Relaxed structures: Ge5Si3

The amount of P in Ge5Si3 was varied, by putting it in place of one Si atom (site 5 of 6) in cells of 32 and 16 atoms. In each cell the atoms and the lattice relaxed.

Ge5Si3 (Cm), relaxed in PBE (GPAW):
{"group": "Cm", "cell": {"a": 27.158, "b": 3.983, "c": 6.883, "beta": 104.68}, "sites": [["Ge", "2a", 0.0158, 0, 0.3434], ["Ge", "2a", 0.016, 0.5, 0.8548], ["Ge", "2a", 0.1109, 0.5, 0.9496], ["Ge", "2a", 0.1112, 0, 0.4387], ["Ge", "2a", 0.1429, 0, 0.8094], ["Ge", "2a", 0.3566, 0, 0.6903], ["Ge", "2a", 0.3569, 0.5, 0.1898], ["Ge", "2a", 0.3895, 0.5, 0.5564], ["Ge", "2a", 0.3908, 0, 0.0577], ["Ge", "2a", 0.4843, 0.5, 0.6509], ["Si", "2a", 0.1434, 0.5, 0.3102], ["Si", "2a", 0.2346, 0.5, 0.4015], ["Si", "2a", 0.2358, 0, 0.9026], ["Si", "2a", 0.2635, 0, 0.5967], ["Si", "2a", 0.2638, 0.5, 0.0972], ["Si", "2a", 0.4838, 0, 0.1508]]}

P substituting for Si (site 5 of 6) in Ge5Si3 (Cm), 8.33% P, relaxed in PBE (GPAW):
32
Lattice="-1.7459 3.9823 6.6815 1.7451 4.0127 -6.6999 -13.5143 -1.9973 0.016" pbc="T T T"
Ge -2.45 4.032 -5.416
Ge -11.94 2.04 -4.38
Si -6.119 4.004 -4.008
Ge -9.503 1.996 -3.748
Ge -2.237 4.001 -2.975
Si -5.718 2.008 -2.704
Ge 0.161 3.98 -2.335
Ge -3.367 2.015 -2.075
Ge -3.33 6.012 -2.092
Ge -9.318 1.993 -1.272
Ge -12.805 0.005 -0.954
Ge -12.824 4.007 -0.986
Si -6.961 5.996 -0.657
Si -6.959 2 -0.645
Ge -10.399 -0.006 -0.321
Ge -10.412 3.991 -0.32
Ge -3.07 2.006 0.369
Ge -3.071 6.011 0.364
Si -6.555 4.005 0.641
Si -6.558 0 0.651
Si -0.713 1.993 0.973
P -0.695 5.989 1.002
Ge -4.188 4.002 1.272
Si -10.173 -0.015 2.079
Si -10.166 3.98 2.078
Ge -13.686 1.967 2.313
Si -7.857 3.985 2.685
Ge -11.251 1.985 2.943
Ge -3.983 4.009 3.714
Si -7.444 1.99 3.996
Ge -1.586 4.006 4.353
Ge -11.065 1.974 5.418

P substituting for Si (site 5 of 6) in Ge5Si3 (Cm), 16.7% P, relaxed in PBE (GPAW):
16
Lattice="0 4.0554 0 -1.7408 0 6.5956 13.4856 -2.0277 -0.0093" pbc="T T T"
Ge 10.423 0 0.359
Si 6.944 2.028 0.617
P 12.778 0 0.983
Ge 9.321 2.028 1.233
Si 3.342 2.028 2.078
Ge -0.169 0 2.244
Si 5.654 2.028 2.664
Ge 2.274 0 2.887
Ge 9.494 2.028 3.664
Si 6.04 0 3.917
Ge 11.88 2.028 4.298
Ge 8.405 0 4.509
Ge 2.434 0 5.361
Ge -1.035 2.028 5.623
Si 4.801 0 5.966
Ge 1.371 2.028 6.286
